Tetragonal TlAlAs2 from first principles

TlAlAs2 was modelled from TlInBi2 (P4/mmm; itself made from TlBi by substitution) by replacing Bi by As, then replacing In by Al.

Method
GPAW relaxed the cell in PBEsol, with GPAW's PBE PAW data sets, plane waves to 550 eV, Gaussian smearing of 0.1 eV. A copy was also relaxed with the machine-learned potential PET-MAD-S 1.6, r2SCAN (VASP) and PBE (VASP).

Computing times, on virtual CPUs of a shared server
Method | k-points | One run
PBEsol (GPAW) | 10×10×6 | 1.9 min on 2 CPUs
PBE (VASP) | 10×10×6 | not given
r2SCAN (VASP) | 10×10×6 | not given
PET-MAD-S 1.6 | n/a | under 1 s on 1 CPU
One run is the wall time to compute the 4-atom cell from scratch, at fixed geometry with those k-points, plus any analysis of its bands, orbitals and charges, which differs between methods.

A machine-learned potential finds that this structure, once disturbed, distorts and gains at least 98 meV per atom. The density of states is a broadened average over interpolated bands, and can be 20% or more from the value at the Fermi level itself. The Fermi velocity is from interpolated bands, which at times puts it 10 to 20% too low.

Properties
Property | PBEsol | PET-MAD-S 1.6 | r2SCAN | PBE
Formation energy (eV/atom) | 0.046 | 0.055 | n/a | 0.052
Volume per atom (Å³) | 21.17 | 22.47 | 22.51 | 22.82
Bulk modulus (GPa) | n/a | 48 | n/a | n/a
Density of states at E_F (states/eV per atom) | 0.39 | n/a | 0.41 | 0.42
Mean Fermi velocity (10⁵ m/s) | 8.5 | n/a | 8.2 | 7.9

It has no band gap in PBEsol.

Stability
At 0 K, PET-MAD-S 1.6 finds it unstable, with imaginary vibration in a supercell of 16 atoms (down to 121i cm⁻¹). In PBEsol it is unstable against its elements.

Structure
The crystal is tetragonal (P4/mmm). Its primitive cell in fractional coordinates:
a, b, c = 3.504, 3.504, 6.898 Å; α, β, γ = 90°, 90°, 90°
Al 0 0 0
Tl 0 0 0.5
As 0.5 0.5 0.1839
As 0.5 0.5 0.8161